Crystal record: Li8ZrSnO8 (Amm2)

Li8ZrSnO8 was modelled from Li4GeO4 (Cmcm) by replacing 50% of the Ge by Sn in an ordered pattern, then replacing Ge by Zr.

Method
The geometry is from HSE06 (VASP, 520 eV cutoff) under symmetry constraints. Single-point runs followed with G0W0@r2SCAN (VASP).

Computing times, on virtual CPUs of a shared AMD EPYC server
Method | k-points | One run
HSE06 (VASP) | 3×3×3 | 12 min on 16 CPUs
r2SCAN (VASP) | 4×4×4 | 3.4 min on 4 CPUs
mBJ (VASP) | 4×4×4 | 7.6 min on 1 CPU
DD-RSH-CAM (VASP) | 3×3×2 | 6.7 min on 16 CPUs
G0W0@r2SCAN (VASP) | 3×3×2 | 16 min on 16 CPUs
evGW0@PBEsol (VASP) | 2×2×2 | 12 min on 16 CPUs
G0W0+BSE (VASP) | 4×4×4 | 24 min on 16 CPUs
One run is the wall time to compute the 18-atom cell from scratch, at fixed geometry with those k-points, plus any analysis of its bands, orbitals and charges, which differs between methods. One run of DD-RSH-CAM (VASP) leaves out the run for its permittivity. Semilocal runs correct the energies, forces and stresses of HSE06 (VASP) for a coarse k-mesh, and a single run's time leaves them out. The time of a method with +BSE in its name includes its semilocal bands and screening, but not the run whose gap it borrows.

The G0W0@r2SCAN gap is rough, as its basis and k-mesh aren't fully converged. The HSE06 k-mesh is coarse, which can put its gap about 0.05 eV off.

Structure
The crystal is orthorhombic (Amm2). Its primitive cell in fractional coordinates:
a, b, c = 5.471, 5.471, 6.374 Å; α, β, γ = 90°, 90°, 83.66°
Li 0.8853 0.4003 0.75
Li 0.1154 0.598 0.25
Li 0.8432 0.8432 0.0002
Li 0.1568 0.1568 0.4998
Li 0.1568 0.1568 0.0002
Li 0.8432 0.8432 0.4998
Li 0.402 0.8846 0.25
Li 0.5997 0.1147 0.75
O 0.7295 0.6924 0.25
O 0.2687 0.3111 0.75
O 0.7964 0.2036 0.9899
O 0.205 0.795 0.4892
O 0.7964 0.2036 0.5101
O 0.205 0.795 0.0108
O 0.3076 0.2705 0.25
O 0.6889 0.7313 0.75
Sn 0.3477 0.6523 0.75
Zr 0.6522 0.3478 0.25

Properties
Property | HSE06 | G0W0@r2SCAN
Band gap (eV) | 5.04 | 5.83
Formation energy (eV/atom) | −2.232 | n/a
Volume per atom (Å³) | 10.53 | n/a
Harmonic-mean electron mass (m_e) | 0.671 | n/a

In HSE06 the gap is nearly direct. The self-consistent evGW0@PBEsol in the program VASP gives a band gap of 5.86 eV. mBJ in the program VASP disagrees on the harmonic-mean electron mass, giving 0.893 m_e. PBEsol in the program VASP disagrees on the band gap, giving 3.21 eV. The force field rigid-ion Morse has no result, as it relaxes the crystal to another structure. Excitons were added by the Bethe-Salpeter equation (G0W0+BSE, in VASP), on r2SCAN bands moved rigidly to the gap of G0W0@r2SCAN. In tests, such excitons' binding energies lay 10 to 90% above those of published calculations. The ions are held still. In a polar crystal their screening weakens the real binding, at times severalfold if it is well under 1 eV. The equation's k-mesh and limited bands can put its refractive index 5% off, or 10% near the absorption edge. Too narrow a borrowed gap puts the excitons too low by as much, and an index too high. In G0W0+BSE, the lowest direct exciton's binding energy is 1.38 eV, the lowest bright exciton's energy is 4.59 eV and the mean refractive index at 589 nm is 1.79. The binding energy counts from the smallest direct gap, and that exciton is dark or weak.

Stability
At 0 K, the machine-learned potential MACE-MPA-0 finds no imaginary vibration at the zone centre.